Computed properties of K2NaNbO8 (I-42m)

This crystal was built from K3VO8 (I-42m) by replacing 33.3% of the K by Na in an ordered pattern, then replacing V by Nb.

How was it computed?
Structure relaxed by r2SCAN in our DFT code. Also run on that structure: the hybrid HSE06 (our DFT code) and the hybrid DD-RSH-CAM (our DFT code). Relaxed separately: PBEsol (our DFT code).

Computing times, on virtual CPUs of a shared AMD EPYC server
Method | k-points | One run
r2SCAN (our DFT code) | 6×6×6 | 44 s on 1 CPU
PBEsol (our DFT code) | 6×6×6 | 31 s on 1 CPU
r2SCAN (our DFT code, second run) | 6×6×6 | 33 s on 1 CPU
HSE06 (our DFT code) | 3×3×3 | 37 s on 1 CPU
DD-RSH-CAM (our DFT code) | 3×3×3 | 53 s on 1 CPU
HSE06+BSE (VASP) | 6×6×6 | not given
One run is the wall time to compute the 12-atom cell from scratch, at fixed geometry with those k-points, plus any analysis of its bands, orbitals and charges, which differs between methods. One run of DD-RSH-CAM (our DFT code) leaves out the run for its permittivity. The time of a method with +BSE in its name includes its semilocal bands and screening, but not the run whose gap it borrows.

DD-RSH-CAM is a range-separated dielectric-dependent hybrid on PBE, with full exact exchange at short range and a share 1/ε∞ at long range. Its range is here the published mean, and isn't fitted. By the cell's electronic permittivity in r2SCAN, 1/ε∞ is 36.8%.

What does the calculation predict?
Property | Method and value
Band gap (eV) | r2SCAN gives 3.28, HSE06 gives 4.62, PBEsol gives 2.78, DD-RSH-CAM gives 7.49
Formation energy (eV/atom) | r2SCAN gives −1.488, PBEsol gives −1.417
Volume per atom (Å³) | r2SCAN gives 13.91, PBEsol gives 13.93
Mean static permittivity | r2SCAN gives 14.9
Harmonic-mean electron mass (m_e) | r2SCAN gives 3.340, PBEsol gives 2.979
Harmonic-mean hole mass (m_e) | r2SCAN gives 3.40, PBEsol gives 3.20
Mean electronic permittivity | r2SCAN gives 2.72, PBEsol gives 2.86

In r2SCAN the gap is indirect; the valence edge is mainly O p; the conduction edge is mainly Nb d. Excitons were added by the Bethe-Salpeter equation (HSE06+BSE, in VASP), on r2SCAN bands moved rigidly to the gap of HSE06. In tests, such excitons' binding energies lay 10 to 90% above those of published calculations. The ions are held still. In a polar crystal their screening weakens the real binding, at times severalfold if it is well under 1 eV. HSE06's gap is often 1 to 3 eV too narrow in a wide-gap crystal, and about 1 eV in a thin film, which puts the excitons too low by as much, and an index up to 15% too high. In HSE06+BSE, the lowest direct exciton's binding energy is 2.81 eV and the lowest bright exciton's energy is 3.29 eV. The binding energy counts from the smallest direct gap, and that exciton is dark or weak.

What is known of its stability?
At 0 K, r2SCAN finds no imaginary vibration at the zone centre, though PBEsol finds almost no stiffness against one strain.

Where are the atoms?
The crystal is tetragonal, I-42m (No. 121), with a = 6.686 Å, c = 7.471 Å. Its sites are O 8i (0.139, 0.139, 0.299), 8i (0.218, 0.218, 0.472); Na 2a (0, 0, 0); K 4d (0, 1/2, 1/4); Nb 2b (0, 0, 1/2). Na has 8 O at 2.59 to 2.68 Å; Nb has 8 O at 1.99 to 2.07 Å.